Crystal record: Zn2InGa (P4/mmm)

Zn2InGa was modelled from Mg2InGa (P4/mmm) by replacing Mg by Zn.

Method
r2SCAN: meta-GGA DFT (our DFT code), gave the structure
HSE06: hybrid DFT (our DFT code), relaxed for itself
PBEsol: plane-wave DFT (our DFT code), relaxed for itself
SevenNet-l3i5: machine-learned potential, relaxed for itself

Computing times, on virtual CPUs of a shared Intel Xeon server
Method | k-points | One run
r2SCAN (our DFT code) | 12×12×4 | 43 s on 1 CPU
r2SCAN (VASP) | 12×12×4 | not given
PBEsol (our DFT code) | 12×12×4 | 34 s on 1 CPU
r2SCAN+rVV10 (our DFT code) | 12×12×4 | 21 s on 1 CPU
HSE06 (our DFT code) | 10×10×3 | 46 s on 2 CPUs
SevenNet-l3i5 | n/a | under 1 s on 1 CPU
One run is the wall time to compute the 4-atom cell from scratch, at fixed geometry with those k-points, plus any analysis of its bands, orbitals and charges, which differs between methods.

A machine-learned potential finds that this structure, once disturbed, distorts and gains at least 21 meV per atom. The Fermi velocity is from interpolated bands, which at times puts it 10 to 20% too low. HSE06 tends to make a metal's bands too wide and its moments too large, so a GGA is often nearer to measurement. The density of states is a broadened average over interpolated bands, and can be 20% or more from the value at the Fermi level itself.

Structure
The crystal is tetragonal (P4/mmm). Its primitive cell in extended XYZ format, in Å:
4
Lattice="3.0134 0 0 0 3.0134 0 0 0 7.9913" pbc="T T T"
Zn 0 0 2.203
Zn 0 0 5.789
Ga 1.507 1.507 3.996
In 1.507 1.507 0

Properties
Formation energy (eV/atom): r2SCAN gives 0.144, HSE06 gives 0.093, PBEsol gives 0.108, SevenNet-l3i5 gives 0.104
Volume per atom (Å³): r2SCAN gives 18.14, HSE06 gives 18.77, PBEsol gives 17.91, SevenNet-l3i5 gives 19.38
Bulk modulus (GPa): PBEsol gives 60
Density of states at E_F (states/eV per atom): r2SCAN gives 0.33, HSE06 gives 0.28, PBEsol gives 0.35
Highest phonon at Γ (cm⁻¹): PBEsol gives 151, SevenNet-l3i5 gives 110
Mean Fermi velocity (10⁵ m/s): r2SCAN gives 11.6, HSE06 gives 11.0, PBEsol gives 11.2

It has no band gap in r2SCAN. It has none in HSE06 either.

Stability
At 0 K, HSE06 finds almost no stiffness against one strain. In r2SCAN it is unstable against its elements.